Tetragonal In4AlP3As2 from first principles

In4AlP3As2 was derived from In4AlP3Sb2 (I-4m2; itself made from InP by substitution) by replacing Sb by As.

VASP relaxed the cell in r2SCAN, with PBE PAW potentials (Al, P, As, In_d), a 450 eV cutoff, Gaussian smearing of 0.02 eV. That geometry also served for the hybrid HSE06 (VASP). A copy was also relaxed with PBEsol (VASP).

Computing times, on virtual CPUs of a shared Intel Xeon server
Method | k-points | One run
r2SCAN (VASP) | 5×5×5 | 4.6 min on 1 CPU
PBEsol (VASP) | 5×5×5 | 2 min on 1 CPU
HSE06 (VASP) | 3×3×3 | 2.9 min on 8 CPUs
r2SCANh (VASP) | 3×3×3 | 3.1 min on 8 CPUs
One run is the wall time to compute the 10-atom cell from scratch, at fixed geometry with those k-points, plus any analysis of its bands, orbitals and charges, which differs between methods.

The formation energy's elemental references include orthorhombic P.

The crystal is tetragonal (I-4m2). Its primitive cell in extended XYZ format, in Å:
10
Lattice="0 -4.1734 0 -4.1734 0 0 2.0867 -2.0867 -14.7192" pbc="T T T"
Al 0 0 0
P 0 -2.087 -4.408
P -2.087 -4.173 -7.36
P 0 -2.087 -10.312
In 0 -4.173 -11.787
In -2.087 -2.087 -2.932
In 0 -4.173 -5.885
In -2.087 -2.087 -8.835
As -2.087 -4.173 -1.338
As -2.087 -4.173 -13.381

Band gap (eV): r2SCAN gives 1.08, HSE06 gives 1.43, PBEsol gives 0.58
Formation energy (eV/atom): r2SCAN gives −0.418, PBEsol gives −0.238
Volume per atom (Å³): r2SCAN gives 25.64, PBEsol gives 25.41
Bulk modulus (GPa): r2SCAN gives 68, PBEsol gives 65

In r2SCAN the gap is direct; the valence edge is mainly As p and P p; the conduction edge is mainly In s and P s.

At 0 K, PBEsol finds no imaginary vibration at the zone centre.